Relaxed structures: TiNi7

In TiNi7, every Ni atom was replaced by Co, Pd or Pt. Each began in the structure of TiNi7, and the atoms and the lattice relaxed within its symmetry.

TiNi7 (P-6m2), spin-polarized, relaxed in MS-B86bl (VASP):
{"group": "P-6m2", "cell": {"a": 4.992, "c": 4.069}, "sites": [["Ni", "1d", "1/3", "2/3", 0.5], ["Ni", "3j", 0.0023, 0.5012, 0], ["Ni", "3k", 0.3442, 0.1721, 0.5], ["Ti", "1a", 0, 0, 0]]}

TiNi7 (P-6m2), spin-polarized, relaxed in HSE06 (our DFT code) (doubtful):
{"group": "P-6m2", "cell": {"a": 5.046, "c": 4.127}, "sites": [["Ni", "1d", "1/3", "2/3", 0.5], ["Ni", "3j", 0.5011, 0.0022, 0], ["Ni", "3k", 0.3438, 0.1719, 0.5], ["Ti", "1a", 0, 0, 0]]}

TiCo7 (P-6m2), spin-polarized, relaxed in MS-B86bl (VASP) (doubtful):
{"group": "P-6m2", "cell": {"a": 5.012, "c": 4.066}, "sites": [["Co", "1d", "1/3", "2/3", 0.5], ["Co", "3j", 0.0006, 0.5003, 0], ["Co", "3k", 0.347, 0.1735, 0.5], ["Ti", "1a", 0, 0, 0]]}

TiPd7 (P-6m2), relaxed in PBEsol (our DFT code):
{"group": "P-6m2", "cell": {"a": 5.497, "c": 4.449}, "sites": [["Pd", "1d", "1/3", "2/3", 0.5], ["Pd", "3j", 0.0021, 0.501, 0], ["Pd", "3k", 0.3308, 0.1654, 0.5], ["Ti", "1a", 0, 0, 0]]}

TiPd7 (P-6m2), relaxed in MS-B86bl (VASP):
{"group": "P-6m2", "cell": {"a": 5.52, "c": 4.479}, "sites": [["Pd", "1d", "1/3", "2/3", 0.5], ["Pd", "3j", 0.0024, 0.5012, 0], ["Pd", "3k", 0.3313, 0.1656, 0.5], ["Ti", "1a", 0, 0, 0]]}

TiPt7 (P-6m2), relaxed in PBEsol (our DFT code):
{"group": "P-6m2", "cell": {"a": 5.505, "c": 4.57}, "sites": [["Pt", "1d", "1/3", "2/3", 0.5], ["Pt", "3j", 0.0019, 0.5009, 0], ["Pt", "3k", 0.3331, 0.1665, 0.5], ["Ti", "1a", 0, 0, 0]]}

TiPt7 (P-6m2), relaxed in MS-B86bl (VASP):
{"group": "P-6m2", "cell": {"a": 5.493, "c": 4.579}, "sites": [["Pt", "1d", "1/3", "2/3", 0.5], ["Pt", "3j", 0.0021, 0.501, 0], ["Pt", "3k", 0.3342, 0.1671, 0.5], ["Ti", "1a", 0, 0, 0]]}

TiPt7 (P-6m2), relaxed in HSE06 (our DFT code):
{"group": "P-6m2", "cell": {"a": 5.507, "c": 4.603}, "sites": [["Pt", "1d", "1/3", "2/3", 0.5], ["Pt", "3j", 0.0022, 0.5011, 0], ["Pt", "3k", 0.3329, 0.1664, 0.5], ["Ti", "1a", 0, 0, 0]]}
